Relaxed structures: LiMn2InTe4

In LiMn2InTe4, every Li atom was replaced by Na, Cu or Ag. Each began in the structure of LiMn2InTe4, and the atoms and the lattice relaxed within its symmetry.

AgMn2InTe4 (I-42m), spin-polarized, relaxed in PBE (GPAW):
{"group": "I-42m", "cell": {"a": 6.403, "c": 12.66}, "sites": [["Ag", "2a", 0, 0, 0], ["In", "2b", 0, 0, 0.5], ["Mn", "4d", 0, 0.5, 0.25], ["Te", "8i", 0.2474, 0.2474, 0.8672]]}
